Relaxed structures: VO2

The amount of Bi in VO2 was varied, by putting it in place of one V atom in cells of 24 and 12 atoms. In each cell the atoms and the lattice relaxed.

Bi substituting for V in VO2 (P42/mnm), 12.5% Bi, spin-polarized, relaxed in PBEsol (VASP):
{"group": "Immm", "cell": {"a": 6.449, "b": 6.564, "c": 11.698}, "sites": [["Bi", "2b", 0, 0.5, 0.5], ["O", "4g", 0, 0.1919, 0], ["O", "4h", 0, 0.1699, 0.5], ["O", "8l", 0, 0.2042, 0.2577], ["O", "8m", 0.1974, 0.5, 0.1201], ["O", "8m", 0.217, 0.5, 0.3484], ["V", "2d", 0, 0.5, 0], ["V", "4i", 0, 0, 0.1277], ["V", "4i", 0, 0, 0.3689], ["V", "4j", 0, 0.5, 0.2399]]}

Bi substituting for V in VO2 (P42/mnm), 25% Bi, spin-polarized, relaxed in PBEsol (VASP):
{"group": "Immm", "cell": {"a": 6.133, "b": 6.46, "c": 6.688}, "sites": [["Bi", "2d", 0, 0.5, 0], ["O", "4i", 0, 0, 0.1908], ["O", "4j", 0, 0.5, 0.3301], ["O", "8n", 0.2102, 0.2081, 0.5], ["V", "2c", 0, 0, 0.5], ["V", "4e", 0.2494, 0.5, 0.5]]}
